Relaxed structures: TaWMo3N5

In TaWMo3N5, one W atom in 4 was replaced by Ti, Mn or Nb. All runs used one cell of 40 atoms, in which the atoms and the lattice relaxed.

TaWMo3N5 (P3m1), relaxed in PBEsol:
{"group": "P3m1", "cell": {"a": 2.867, "c": 14.185}, "sites": [["Mo", "1a", 0, 0, 0.2007], ["Mo", "1a", 0, 0, 0.3981], ["Mo", "1a", 0, 0, 0.8009], ["N", "1c", "2/3", "1/3", 0.0967], ["N", "1c", "2/3", "1/3", 0.3012], ["N", "1c", "2/3", "1/3", 0.4993], ["N", "1c", "2/3", "1/3", 0.7005], ["N", "1c", "2/3", "1/3", 0.9024], ["Ta", "1a", 0, 0, 0.5997], ["W", "1a", 0, 0, 0.0004]]}

Ti substituting for W in TaWMo3N5 (P3m1), 1 in 4, relaxed in PBEsol:
{"group": "P3m1", "cell": {"a": 5.732, "c": 14.126}, "sites": [["Mo", "1c", "2/3", "1/3", 0.1969], ["Mo", "1c", "2/3", "1/3", 0.6028], ["Mo", "1c", "2/3", "1/3", 0.802], ["Mo", "3d", 0.1663, 0.3326, 0.7999], ["Mo", "3d", 0.1666, 0.3332, 0.6021], ["Mo", "3d", 0.1666, 0.3332, 0.1983], ["N", "1a", 0, 0, 0.0968], ["N", "1a", 0, 0, 0.2979], ["N", "1a", 0, 0, 0.5007], ["N", "1a", 0, 0, 0.7014], ["N", "1a", 0, 0, 0.9045], ["N", "3d", 0, 0.5, 0.2981], ["N", "3d", 0.0003, 0.5001, 0.7003], ["N", "3d", 0.5, 0.0001, 0.5005], ["N", "3d", 0.5004, 0.0008, 0.9029], ["N", "3d", 0.5005, 0.0009, 0.0977], ["Ta", "1c", "2/3", "1/3", 0.3998], ["Ta", "3d", 0.1668, 0.3337, 0.3999], ["Ti", "1c", "2/3", "1/3", 0.9996], ["W", "3d", 0.167, 0.334, 0.9995]]}

Ti substituting for W in TaWMo3N5 (P3m1), 1 in 4, relaxed in r2SCAN:
{"group": "P3m1", "cell": {"a": 5.763, "c": 14.204}, "sites": [["Mo", "1c", "2/3", "1/3", 0.1969], ["Mo", "1c", "2/3", "1/3", 0.6029], ["Mo", "1c", "2/3", "1/3", 0.8022], ["Mo", "3d", 0.1659, 0.3318, 0.7999], ["Mo", "3d", 0.1665, 0.333, 0.1983], ["Mo", "3d", 0.1665, 0.3331, 0.6019], ["N", "1a", 0, 0, 0.0961], ["N", "1a", 0, 0, 0.2981], ["N", "1a", 0, 0, 0.5004], ["N", "1a", 0, 0, 0.7018], ["N", "1a", 0, 0, 0.9055], ["N", "3d", 0, 0.5, 0.5], ["N", "3d", 0.0002, 0.5001, 0.2986], ["N", "3d", 0.0004, 0.5002, 0.7001], ["N", "3d", 0.5001, 0.0003, 0.9032], ["N", "3d", 0.5002, 0.0005, 0.0975], ["Ta", "1c", "2/3", "1/3", 0.3997], ["Ta", "3d", 0.1669, 0.3338, 0.3999], ["Ti", "1c", "2/3", "1/3", 0.9996], ["W", "3d", 0.1667, 0.3335, 0.9996]]}

Mn substituting for W in TaWMo3N5 (P3m1), 1 in 4, spin-polarized, relaxed in PBEsol:
{"group": "P3m1", "cell": {"a": 5.727, "c": 14.128}, "sites": [["Mn", "1c", "2/3", "1/3", 0.9974], ["Mo", "1c", "2/3", "1/3", 0.1952], ["Mo", "1c", "2/3", "1/3", 0.6031], ["Mo", "1c", "2/3", "1/3", 0.8039], ["Mo", "3d", 0.1669, 0.3339, 0.6018], ["Mo", "3d", 0.1679, 0.3359, 0.1984], ["Mo", "3d", 0.1684, 0.3368, 0.7998], ["N", "1a", 0, 0, 0.0953], ["N", "1a", 0, 0, 0.2976], ["N", "1a", 0, 0, 0.5011], ["N", "1a", 0, 0, 0.7008], ["N", "1a", 0, 0, 0.9053], ["N", "3d", 0.0005, 0.5002, 0.5005], ["N", "3d", 0.0027, 0.5014, 0.9008], ["N", "3d", 0.0032, 0.5016, 0.1006], ["N", "3d", 0.5001, 0.0003, 0.2989], ["N", "3d", 0.5004, 0.0009, 0.7], ["Ta", "1c", "2/3", "1/3", 0.3997], ["Ta", "3d", 0.167, 0.334, 0.3999], ["W", "3d", 0.1668, 0.3335, 0.9995]]}

Mn substituting for W in TaWMo3N5 (P3m1), 1 in 4, spin-polarized, relaxed in r2SCAN (doubtful):
{"group": "P3m1", "cell": {"a": 5.767, "c": 14.205}, "sites": [["Mn", "1c", "2/3", "1/3", 0.999], ["Mo", "1c", "2/3", "1/3", 0.1961], ["Mo", "1c", "2/3", "1/3", 0.6035], ["Mo", "1c", "2/3", "1/3", 0.8033], ["Mo", "3d", 0.1664, 0.3328, 0.6017], ["Mo", "3d", 0.1676, 0.3353, 0.1988], ["Mo", "3d", 0.1679, 0.3358, 0.7993], ["N", "1a", 0, 0, 0.0941], ["N", "1a", 0, 0, 0.2977], ["N", "1a", 0, 0, 0.5011], ["N", "1a", 0, 0, 0.7027], ["N", "1a", 0, 0, 0.9069], ["N", "3d", 0.0001, 0.5, 0.2996], ["N", "3d", 0.0006, 0.5003, 0.5], ["N", "3d", 0.0048, 0.5024, 0.1012], ["N", "3d", 0.0051, 0.5026, 0.8991], ["N", "3d", 0.5002, 0.0004, 0.6992], ["Ta", "1c", "2/3", "1/3", 0.4], ["Ta", "3d", 0.1671, 0.3342, 0.4001], ["W", "3d", 0.166, 0.3321, 0.9995]]}

Nb substituting for W in TaWMo3N5 (P3m1), 1 in 4, relaxed in PBEsol:
{"group": "P3m1", "cell": {"a": 5.744, "c": 14.167}, "sites": [["Mo", "1c", "2/3", "1/3", 0.199], ["Mo", "1c", "2/3", "1/3", 0.602], ["Mo", "1c", "2/3", "1/3", 0.7992], ["Mo", "3d", 0.1658, 0.3315, 0.1992], ["Mo", "3d", 0.166, 0.3321, 0.7992], ["Mo", "3d", 0.1664, 0.3327, 0.6019], ["N", "1a", 0, 0, 0.0973], ["N", "1a", 0, 0, 0.2994], ["N", "1a", 0, 0, 0.5007], ["N", "1a", 0, 0, 0.6997], ["N", "1a", 0, 0, 0.9034], ["N", "3d", 0.0001, 0.5, 0.2994], ["N", "3d", 0.0006, 0.5003, 0.699], ["N", "3d", 0.0033, 0.5016, 0.0991], ["N", "3d", 0.0034, 0.5017, 0.9015], ["N", "3d", 0.5001, 0.0002, 0.5007], ["Nb", "1c", "2/3", "1/3", 0.9996], ["Ta", "1c", "2/3", "1/3", 0.4003], ["Ta", "3d", 0.1667, 0.3334, 0.4004], ["W", "3d", 0.167, 0.3341, 0.9995]]}
